Relaxed structures: Y6ScInN8

Biaxial strain was applied to Y6ScInN8 in the (001) plane. Positive strain is tensile. Indices refer to the conventional cell of the ordered crystal (C2/m). The atoms and the rest of the lattice relaxed, so that the only stress is the imposed one.

Y6ScInN8 (C2/m), -1% biaxial strain in the (001) plane, relaxed in r2SCAN (VASP):
{"group": "C2/m", "cell": {"a": 22.02, "b": 3.382, "c": 5.96, "beta": 95.37}, "sites": [["In", "2a", 0, 0, 0], ["N", "4i", 0.059, 0, 0.6725], ["N", "4i", 0.0591, 0.5, 0.1903], ["N", "4i", 0.1853, 0, 0.0584], ["N", "4i", 0.1863, 0.5, 0.5618], ["Sc", "2d", 0, 0.5, 0.5], ["Y", "4i", 0.121, 0.5, 0.8716], ["Y", "4i", 0.1217, 0, 0.3717], ["Y", "4i", 0.2498, 0, 0.75]]}

Y6ScInN8 (C2/m), +1% biaxial strain in the (001) plane, relaxed in r2SCAN (VASP):
{"group": "C2/m", "cell": {"a": 22.465, "b": 3.45, "c": 5.895, "beta": 95.3}, "sites": [["In", "2a", 0, 0, 0], ["N", "4i", 0.059, 0, 0.6762], ["N", "4i", 0.0596, 0.5, 0.1941], ["N", "4i", 0.1853, 0, 0.0596], ["N", "4i", 0.1864, 0.5, 0.5634], ["Sc", "2d", 0, 0.5, 0.5], ["Y", "4i", 0.1214, 0.5, 0.8731], ["Y", "4i", 0.1216, 0, 0.373], ["Y", "4i", 0.2498, 0, 0.7498]]}

Y6ScInN8 (C2/m), +2% biaxial strain in the (001) plane, relaxed in r2SCAN (VASP):
{"group": "C2/m", "cell": {"a": 22.687, "b": 3.484, "c": 5.863, "beta": 95.21}, "sites": [["In", "2a", 0, 0, 0], ["N", "4i", 0.0589, 0, 0.6785], ["N", "4i", 0.0599, 0.5, 0.1965], ["N", "4i", 0.1853, 0, 0.0602], ["N", "4i", 0.1865, 0.5, 0.5643], ["Sc", "2d", 0, 0.5, 0.5], ["Y", "4i", 0.1216, 0, 0.3739], ["Y", "4i", 0.1217, 0.5, 0.8742], ["Y", "4i", 0.2498, 0, 0.7497]]}

Y6ScInN8 (C2/m), +2% biaxial strain in the (001) plane, other dimensions held, relaxed in r2SCAN (VASP):
{"group": "C2/m", "cell": {"a": 22.687, "b": 3.484, "c": 5.929, "beta": 95.46}, "sites": [["In", "2a", 0, 0, 0], ["N", "4i", 0.0592, 0, 0.6762], ["N", "4i", 0.0597, 0.5, 0.1944], ["N", "4i", 0.1853, 0, 0.0596], ["N", "4i", 0.1865, 0.5, 0.5635], ["Sc", "2d", 0, 0.5, 0.5], ["Y", "4i", 0.1216, 0, 0.373], ["Y", "4i", 0.1216, 0.5, 0.873], ["Y", "4i", 0.2498, 0, 0.7497]]}
